Relaxed structures: AlPO4

A uniaxial stress strained AlPO4 along [11-20]. Positive strain is tensile. The atoms and the rest of the lattice relaxed, so that the only stress is the imposed one.

AlPO4 (P3221), -1.5% uniaxial strain along [11-20], relaxed in PBEsol (VASP):
{"group": "C2", "cell": {"a": 8.663, "b": 4.912, "c": 11.045, "beta": 90.33}, "sites": [["Al", "2a", 0, 0.5371, 0], ["Al", "4c", 0.2345, 0.2325, 0.6662], ["O", "4c", 0.0644, 0.3552, 0.6015], ["O", "4c", 0.0805, 0.3372, 0.1152], ["O", "4c", 0.1268, 0.7206, 0.4481], ["O", "4c", 0.144, 0.7352, 0.9343], ["O", "4c", 0.2083, 0.9413, 0.2132], ["O", "4c", 0.2093, 0.9092, 0.7279], ["P", "2b", 0, 0.537, 0.5], ["P", "4c", 0.2343, 0.2316, 0.1662]]}

AlPO4 (P3221), -3% uniaxial strain along [11-20], relaxed in PBEsol (VASP):
{"group": "C2", "cell": {"a": 8.688, "b": 4.837, "c": 11.056, "beta": 90.55}, "sites": [["Al", "2a", 0, 0.5414, 0], ["Al", "4c", 0.235, 0.2316, 0.6657], ["O", "4c", 0.0653, 0.3568, 0.6012], ["O", "4c", 0.0814, 0.3384, 0.1149], ["O", "4c", 0.1258, 0.7278, 0.4476], ["O", "4c", 0.1431, 0.7414, 0.9334], ["O", "4c", 0.2094, 0.9318, 0.2093], ["O", "4c", 0.2107, 0.9012, 0.725], ["P", "2b", 0, 0.5413, 0.5], ["P", "4c", 0.2345, 0.2297, 0.1658]]}

AlPO4 (P3221), -4.5% uniaxial strain along [11-20], relaxed in PBEsol (VASP):
{"group": "C2", "cell": {"a": 8.718, "b": 4.762, "c": 11.063, "beta": 90.72}, "sites": [["Al", "2a", 0, 0.5455, 0], ["Al", "4c", 0.2356, 0.2312, 0.6652], ["O", "4c", 0.0662, 0.3581, 0.6008], ["O", "4c", 0.0824, 0.3389, 0.1143], ["O", "4c", 0.1248, 0.735, 0.447], ["O", "4c", 0.142, 0.7479, 0.9323], ["O", "4c", 0.2108, 0.9224, 0.2056], ["O", "4c", 0.2127, 0.8933, 0.7222], ["P", "2b", 0, 0.5455, 0.5], ["P", "4c", 0.2348, 0.2278, 0.1653]]}

AlPO4 (P3221), -4.5% uniaxial strain along [11-20], other dimensions held, relaxed in PBEsol (VASP):
{"group": "C2", "cell": {"a": 8.637, "b": 4.762, "c": 11.033, "beta": 90.0}, "sites": [["Al", "2a", 0, 0.5429, 0], ["Al", "4c", 0.2327, 0.2316, 0.6655], ["O", "4c", 0.0613, 0.3581, 0.6028], ["O", "4c", 0.0777, 0.3387, 0.1172], ["O", "4c", 0.1287, 0.7348, 0.4501], ["O", "4c", 0.1457, 0.7473, 0.9355], ["O", "4c", 0.209, 0.9232, 0.2069], ["O", "4c", 0.2116, 0.8942, 0.7234], ["P", "2b", 0, 0.5451, 0.5], ["P", "4c", 0.2324, 0.228, 0.1654]]}
